Computed properties of Ti2SO2 (Cc)

Ti2SO2 was derived from In2O3 (R-3c) by replacing 33.3% of the O by S in an ordered pattern, then replacing In by Ti.

Method
Structure relaxed by LDA in a DFT program. Relaxed separately: the machine-learned potential SevenNet-0 and r2SCAN.

Computing times, on virtual CPUs of a shared Intel Xeon (Granite Rapids) server
Method | k-points | One run
LDA | 7×7×7 | 2.7 min on 1 CPU
r2SCAN | 7×7×7 | 3 min on 1 CPU
SevenNet-0 | n/a | under 1 s on 1 CPU
One run is the wall time to compute the 10-atom cell from scratch, at fixed geometry with those k-points, plus any analysis of its bands, orbitals and charges, which differs between methods.

The formation energy's elemental references include the S8 molecule.

Structure
The crystal is monoclinic (Cc). Its primitive cell in POSCAR format:
Ti2SO2
1.0
2.1484 1.1995 4.9217
-3.351 0.9147 5.0426
-0.9795 -3.3327 5.0426
O S Ti
4 2 4
Direct
0.0455 0.7722 0.4278
0.7731 0.424 0.0366
0.5455 0.9278 0.2722
0.2731 0.5366 0.924
0.4253 0.0528 0.7488
0.9253 0.2488 0.5528
0.6846 0.6553 0.6247
0.8214 0.7357 0.0221
0.3214 0.5221 0.2357
0.1846 0.1247 0.1553

Properties
Property | LDA | SevenNet-0 | r2SCAN
Formation energy (eV/atom) | −2.606 | −2.314 | −2.507
Volume per atom (Å³) | 11.97 | 12.75 | 12.60
Bulk modulus (GPa) | 154 | 105 | n/a
Shear modulus (GPa) | 76 | 44 | n/a
Debye temperature from elasticity (K) | 602 | 463 | n/a
Highest TO phonon at Γ (cm⁻¹) | 667 | 393 | n/a

It has no band gap in LDA.

Stability
At 0 K, LDA finds no imaginary vibration at the zone centre.